Magnetic moments of CsCuCoF6 (Imma)

The starting structure is Materials Project mp-1225979.

Method
VASP relaxed the atoms and the lattice in PBE+U, with PBE PAW potentials (F, Co, Cu, Cs_sv), a 520 eV cutoff, Gaussian smearing of 0.05 eV, U = 3.32 eV on Co d and 4×4×4 k-points along the computed cell's own vectors. r2SCAN was run once at that geometry, with no U, from the same starting spins. The spins are collinear and spin–orbit coupling is left out, so no moment has an orbital part. An atom's moment is the part within a sphere round it, so the atoms' moments needn't add up to the cell's. In a test, such moments on V to Ni lay typically 0.2 to 0.4 μB from measured ordered moments. In a test, a search of spin orders like the one below ended with antiparallel spins for three in four known antiferromagnets, and with parallel ones for seven in eight ferromagnets.

Computing times, on virtual CPUs of a shared Intel Xeon server
Method | k-points | Work | Runs | Total CPU time
PBE+U (VASP) | 4×4×4 | 1 cell of 18 atoms, relaxed | 26 | 53 h
r2SCAN (VASP) | 4×4×4 | 1 cell of 18 atoms, fixed geometry | 1 | 2.5 h
A total includes any relaxation, mostly from another method's geometry, and further runs for band edges, spin states, other properties or references, whose cells and meshes can differ.

In a metal, r2SCAN tends to overstate moments. The PBE+U formation energy is against the pure elements, each relaxed by the same method but with no U on Co. It includes the fitted corrections of Wang et al. (2021) that the Materials Project uses: −0.462 eV for each F and −1.638 eV for each Co. In a test on known compounds, such values lay typically 0.05 eV per atom from measured enthalpies, and over 0.18 in one case of ten. It doesn't show whether the crystal is stable against other compounds.

Structure
The crystal is orthorhombic (Imma). Its 18-atom cell in fractional coordinates:
a, b, c = 7.351, 7.351, 7.351 Å; α, β, γ = 120.14°, 119.26°, 90.53°
F 0.0692 0.8192 0.25
F 0.6807 0.4307 0.25
F 0.0675 0.8239 0.6405
F 0.6834 0.427 0.8595
F 0.6834 0.8239 0.2564
F 0.0675 0.427 0.2436
F 0.9308 0.1808 0.75
F 0.3193 0.5693 0.75
F 0.9325 0.1761 0.3595
F 0.3166 0.573 0.1405
F 0.3166 0.1761 0.7436
F 0.9325 0.573 0.7564
Co 0 0.5 0
Co 0 0 0.5
Cu 0.5 0.5 0
Cu 0 0.5 0.5
Cs 0.6233 0.8733 0.75
Cs 0.3767 0.1267 0.25

Spin moments in μB, in the same order of atoms:
PBE+U: 0.14 0.14 0.15 0.15 0.15 0.15 0.14 0.14 0.15 0.15 0.15 0.15 3.15 3.15 0.90 0.90 0.00 0.00
r2SCAN: 0.15 0.13 0.15 0.15 0.15 0.15 0.15 0.13 0.15 0.15 0.15 0.15 3.12 3.12 0.95 0.95 0.00 0.00

Results
Property | Method and value
Net spin moment of the 18-atom cell | PBE+U gives 10.00 μB, r2SCAN gives 10.00 μB
Formation energy | PBE+U gives −2.331 eV/atom
Volume | PBE+U gives 15.67 Å³ per atom

In PBE+U the state given has parallel spins, and no gap or one of under 0.1 eV. Its spins started with sizes of 4 μB on Co and 1 μB on Cu. The crystal was first relaxed from a start with parallel spins, and two other patterns of signs were then tried at that geometry. The first state is the one given. The nearest other had antiparallel spins that don't cancel, with a net moment of 4.65 μB for this cell, and lay 41 meV per atom of Co or Cu above it. An order that wasn't tried may lie lower. The same was done from low starting moments on Co, which ended 45 meV per atom higher, with no moment on Co. The relaxation kept the symmetry of the atoms and their starting spins. Any distortions of under 0.02 Å were then averaged out.